Relaxed structures: Cd4ZnSe5

A uniaxial stress strained Cd4ZnSe5 along [001]. Positive strain is tensile. The atoms and the rest of the lattice relaxed, so that the only stress is the imposed one.

Cd4ZnSe5 (I-4m2), -0.8% uniaxial strain along [001], relaxed in r2SCAN (VASP):
{"group": "I-4m2", "cell": {"a": 4.271, "c": 30.198}, "sites": [["Cd", "4e", 0, 0, 0.0946], ["Cd", "4e", 0, 0, 0.3018], ["Se", "2c", 0, 0.5, 0.25], ["Se", "4f", 0, 0.5, 0.0426], ["Se", "4f", 0, 0.5, 0.6464], ["Zn", "2b", 0, 0, 0.5]]}

Cd4ZnSe5 (I-4m2), -0.8% uniaxial strain along [001], relaxed in PBEsol (VASP):
{"group": "I-4m2", "cell": {"a": 4.246, "c": 29.906}, "sites": [["Cd", "4e", 0, 0, 0.0947], ["Cd", "4e", 0, 0, 0.3018], ["Se", "2c", 0, 0.5, 0.25], ["Se", "4f", 0, 0.5, 0.0428], ["Se", "4f", 0, 0.5, 0.6465], ["Zn", "2b", 0, 0, 0.5]]}

Cd4ZnSe5 (I-4m2), +0.8% uniaxial strain along [001], relaxed in r2SCAN (VASP):
{"group": "I-4m2", "cell": {"a": 4.243, "c": 30.685}, "sites": [["Cd", "4e", 0, 0, 0.0947], ["Cd", "4e", 0, 0, 0.3018], ["Se", "2c", 0, 0.5, 0.25], ["Se", "4f", 0, 0.5, 0.0427], ["Se", "4f", 0, 0.5, 0.6464], ["Zn", "2b", 0, 0, 0.5]]}

Cd4ZnSe5 (I-4m2), +0.8% uniaxial strain along [001], relaxed in PBEsol (VASP):
{"group": "I-4m2", "cell": {"a": 4.217, "c": 30.389}, "sites": [["Cd", "4e", 0, 0, 0.0948], ["Cd", "4e", 0, 0, 0.3017], ["Se", "2c", 0, 0.5, 0.25], ["Se", "4f", 0, 0.5, 0.0429], ["Se", "4f", 0, 0.5, 0.6465], ["Zn", "2b", 0, 0, 0.5]]}

Cd4ZnSe5 (I-4m2), +1.6% uniaxial strain along [001], relaxed in r2SCAN (VASP):
{"group": "I-4m2", "cell": {"a": 4.229, "c": 30.928}, "sites": [["Cd", "4e", 0, 0, 0.0947], ["Cd", "4e", 0, 0, 0.3018], ["Se", "2c", 0, 0.5, 0.25], ["Se", "4f", 0, 0.5, 0.0428], ["Se", "4f", 0, 0.5, 0.6465], ["Zn", "2b", 0, 0, 0.5]]}

Cd4ZnSe5 (I-4m2), +1.6% uniaxial strain along [001], relaxed in PBEsol (VASP):
{"group": "I-4m2", "cell": {"a": 4.203, "c": 30.63}, "sites": [["Cd", "4e", 0, 0, 0.0949], ["Cd", "4e", 0, 0, 0.3017], ["Se", "2c", 0, 0.5, 0.25], ["Se", "4f", 0, 0.5, 0.0429], ["Se", "4f", 0, 0.5, 0.6466], ["Zn", "2b", 0, 0, 0.5]]}

Cd4ZnSe5 (I-4m2), +1.6% uniaxial strain along [001], other dimensions held, relaxed in r2SCAN (VASP):
{"group": "I-4m2", "cell": {"a": 4.257, "c": 30.928}, "sites": [["Cd", "4e", 0, 0, 0.0947], ["Cd", "4e", 0, 0, 0.3018], ["Se", "2c", 0, 0.5, 0.25], ["Se", "4f", 0, 0.5, 0.0428], ["Se", "4f", 0, 0.5, 0.6465], ["Zn", "2b", 0, 0, 0.5]]}

Cd4ZnSe5 (I-4m2), +1.6% uniaxial strain along [001], other dimensions held, relaxed in PBEsol (VASP):
{"group": "I-4m2", "cell": {"a": 4.231, "c": 30.63}, "sites": [["Cd", "4e", 0, 0, 0.0949], ["Cd", "4e", 0, 0, 0.3017], ["Se", "2c", 0, 0.5, 0.25], ["Se", "4f", 0, 0.5, 0.0429], ["Se", "4f", 0, 0.5, 0.6466], ["Zn", "2b", 0, 0, 0.5]]}
